Relaxed structures: SnTe

Films of SnTe were cut with (10-10) or (11-20) faces. Each has the bulk's composition, and bare surfaces. The in-plane lattice was held at the bulk's, and all atoms relaxed.

SnTe (P63/mmc), relaxed in PBEsol:
{"group": "P6_3/mmc", "cell": {"a": 4.32, "c": 7.8}, "sites": [["Sn", "2a", 0, 0, 0], ["Te", "2c", "1/3", "2/3", 0.25]]}

The (10-10) surface of SnTe (P63/mmc), 11.2 Å film, relaxed in PBEsol:
12
Lattice="4.3195 0 0 0 7.7998 0 0 0 22.9755" pbc="T T F"
Te 0 1.951 6.587
Sn 2.16 0.11 7.754
Sn 2.16 3.794 7.757
Te 0 5.85 9.065
Te 2.16 1.95 10.17
Sn 0 0 11.488
Sn 0 3.9 11.488
Te 2.16 5.85 12.806
Te 0 1.95 13.911
Sn 2.16 4.005 15.218
Sn 2.16 7.69 15.221
Te 0 5.848 16.388

The (10-10) surface of SnTe (P63/mmc), 11.2 Å film, relaxed in r2SCAN (doubtful: this method may have relaxed the cell to another structure than the given one):
12
Lattice="4.398 0 0 0 7.8671 0 0 0 22.9755" pbc="T T F"
Te 0 2.109 6.422
Sn 2.199 0.403 7.457
Sn 2.199 4.11 7.812
Te 0 5.884 9.064
Te 2.199 1.993 10.079
Sn 0 0 11.488
Sn 0 3.934 11.488
Te 2.199 5.874 12.896
Te 0 1.983 13.912
Sn 2.199 3.757 15.163
Sn 2.199 7.464 15.519
Te 0 5.758 16.553

The (11-20) surface of SnTe (P63/mmc), 10.8 Å film, relaxed in PBEsol:
20
Lattice="7.7998 0 0 0 7.4817 0 0 0 21.6391" pbc="T T F"
Te 5.85 1.312 6.64
Te 1.95 6.17 6.64
Sn 0 3.741 6.748
Sn 3.9 3.741 6.748
Sn 0 0 8.57
Sn 3.9 0 8.57
Te 1.95 2.456 8.661
Te 5.85 5.026 8.661
Te 5.85 1.253 10.82
Sn 0 3.741 10.82
Sn 3.9 3.741 10.82
Te 1.95 6.229 10.82
Te 1.95 2.456 12.978
Te 5.85 5.026 12.978
Sn 0 0 13.07
Sn 3.9 0 13.069
Sn 0 3.741 14.891
Sn 3.9 3.741 14.891
Te 5.85 1.312 14.999
Te 1.95 6.17 14.999

The (11-20) surface of SnTe (P63/mmc), 10.8 Å film, relaxed in r2SCAN:
20
Lattice="7.8671 0 0 0 7.6176 0 0 0 21.6391" pbc="T T F"
Te 5.9 1.333 6.555
Sn 0 3.809 6.646
Sn 3.934 3.809 6.646
Te 1.967 6.284 6.555
Sn 0 0 8.497
Sn 3.934 0 8.497
Te 1.967 2.535 8.579
Te 5.9 5.082 8.579
Te 5.9 1.287 10.82
Sn 0 3.809 10.82
Sn 3.934 3.809 10.82
Te 1.967 6.33 10.82
Sn 0 0 13.142
Sn 3.934 0 13.142
Te 1.967 2.535 13.061
Te 5.9 5.082 13.061
Sn 0 3.809 14.993
Sn 3.934 3.809 14.993
Te 5.9 1.333 15.084
Te 1.967 6.284 15.084
